Relaxed structures: CdHg2Zn2Se5

In CdHg2Zn2Se5, every Se atom was replaced by S or Te. Each began in the structure of CdHg2Zn2Se5, and the atoms and the lattice relaxed within its symmetry.

CdHg2Zn2Se5 (Imm2), relaxed in PBEsol:
{"group": "Imm2", "cell": {"a": 4.165, "b": 4.167, "c": 29.915}, "sites": [["Cd", "2a", 0, 0, 0.5078], ["Hg", "2a", 0, 0, 0.2923], ["Hg", "2a", 0, 0, 0.9006], ["Se", "2b", 0, 0.5, 0.0611], ["Se", "2b", 0, 0.5, 0.238], ["Se", "2b", 0, 0.5, 0.4548], ["Se", "2b", 0, 0.5, 0.6497], ["Se", "2b", 0, 0.5, 0.8465], ["Zn", "2a", 0, 0, 0.1052], ["Zn", "2a", 0, 0, 0.6941]]}

CdHg2Zn2S5 (Imm2), relaxed in r2SCAN:
{"group": "Imm2", "cell": {"a": 3.996, "b": 3.999, "c": 28.962}, "sites": [["Cd", "2a", 0, 0, 0.5088], ["Hg", "2a", 0, 0, 0.2913], ["Hg", "2a", 0, 0, 0.9006], ["S", "2b", 0, 0.5, 0.0625], ["S", "2b", 0, 0.5, 0.2364], ["S", "2b", 0, 0.5, 0.4555], ["S", "2b", 0, 0.5, 0.6497], ["S", "2b", 0, 0.5, 0.8461], ["Zn", "2a", 0, 0, 0.1059], ["Zn", "2a", 0, 0, 0.6933]]}

CdHg2Zn2S5 (Imm2), relaxed in PBEsol:
{"group": "Imm2", "cell": {"a": 3.97, "b": 3.973, "c": 28.666}, "sites": [["Cd", "2a", 0, 0, 0.5085], ["Hg", "2a", 0, 0, 0.2915], ["Hg", "2a", 0, 0, 0.9006], ["S", "2b", 0, 0.5, 0.0622], ["S", "2b", 0, 0.5, 0.2368], ["S", "2b", 0, 0.5, 0.4553], ["S", "2b", 0, 0.5, 0.6496], ["S", "2b", 0, 0.5, 0.8462], ["Zn", "2a", 0, 0, 0.1057], ["Zn", "2a", 0, 0, 0.6934]]}

CdHg2Zn2Te5 (Imm2), relaxed in r2SCAN:
{"group": "Imm2", "cell": {"a": 4.504, "b": 4.508, "c": 32.088}, "sites": [["Cd", "2a", 0, 0, 0.5062], ["Hg", "2a", 0, 0, 0.2937], ["Hg", "2a", 0, 0, 0.9], ["Te", "2b", 0, 0.5, 0.0595], ["Te", "2b", 0, 0.5, 0.2402], ["Te", "2b", 0, 0.5, 0.4535], ["Te", "2b", 0, 0.5, 0.65], ["Te", "2b", 0, 0.5, 0.8469], ["Zn", "2a", 0, 0, 0.1046], ["Zn", "2a", 0, 0, 0.6953]]}

CdHg2Zn2S5 (Imm2), held on the lattice of CdHg2Zn2Se5, relaxed in r2SCAN:
{"group": "Imm2", "cell": {"a": 4.189, "b": 4.193, "c": 30.2}, "sites": [["Cd", "2b", 0, 0.5, 0.5084], ["Hg", "2b", 0, 0.5, 0.2917], ["Hg", "2b", 0, 0.5, 0.9007], ["S", "2a", 0, 0, 0.0619], ["S", "2a", 0, 0, 0.2369], ["S", "2a", 0, 0, 0.4555], ["S", "2a", 0, 0, 0.6496], ["S", "2a", 0, 0, 0.8463], ["Zn", "2b", 0, 0.5, 0.1056], ["Zn", "2b", 0, 0.5, 0.6935]]}

CdHg2Zn2S5 (Imm2), held on the lattice of CdHg2Zn2Se5, relaxed in PBEsol:
{"group": "Imm2", "cell": {"a": 4.165, "b": 4.167, "c": 29.915}, "sites": [["Cd", "2b", 0, 0.5, 0.508], ["Hg", "2b", 0, 0.5, 0.2921], ["Hg", "2b", 0, 0.5, 0.9006], ["S", "2a", 0, 0, 0.0614], ["S", "2a", 0, 0, 0.2376], ["S", "2a", 0, 0, 0.4551], ["S", "2a", 0, 0, 0.6496], ["S", "2a", 0, 0, 0.8464], ["Zn", "2b", 0, 0.5, 0.1054], ["Zn", "2b", 0, 0.5, 0.6938]]}
